Relaxed structures: SrCd

One point defect at a time was put into SrCd: Sr vacancy; N interstitial. The perfect cell has 32 atoms. Its lattice was held, and the atoms relaxed.

SrCd (Pm-3m), relaxed in PBEsol (VASP):
{"group": "Pm-3m", "cell": {"a": 3.983}, "sites": [["Cd", "1a", 0, 0, 0], ["Sr", "1b", 0.5, 0.5, 0.5]]}

A neutral Sr vacancy in SrCd (Pm-3m), 32-atom cell, relaxed in PBEsol (VASP):
{"group": "Fm-3m", "cell": {"a": 15.934}, "sites": [["Cd", "32f", 0.1238, 0.1238, 0.3762], ["Cd", "32f", 0.1243, 0.1243, 0.1243], ["Sr", "4b", 0, 0, 0.5], ["Sr", "8c", 0.25, 0.25, 0.25], ["Sr", "24d", 0, 0.25, 0.25], ["Sr", "24e", 0, 0, 0.2463]]}

A neutral N interstitial in SrCd (Pm-3m), 32-atom cell, relaxed in PBEsol (VASP):
{"group": "Fmm2", "cell": {"a": 15.934, "b": 15.934, "c": 15.934}, "sites": [["Cd", "8c", 0, 0.1261, 0.3778], ["Cd", "8c", 0, 0.1261, 0.876], ["Cd", "8c", 0, 0.1295, 0.6268], ["Cd", "8c", 0, 0.141, 0.1269], ["Cd", "16e", 0.2491, 0.1261, 0.6269], ["Cd", "16e", 0.25, 0.1168, 0.8769], ["N", "4a", 0, 0, 0.1269], ["Sr", "8d", 0.1147, 0, 0.0122], ["Sr", "8d", 0.1147, 0, 0.2416], ["Sr", "8d", 0.1245, 0, 0.7514], ["Sr", "8d", 0.1246, 0, 0.5024], ["Sr", "16e", 0.1275, 0.2484, 0.7544], ["Sr", "16e", 0.1275, 0.2484, 0.4994]]}
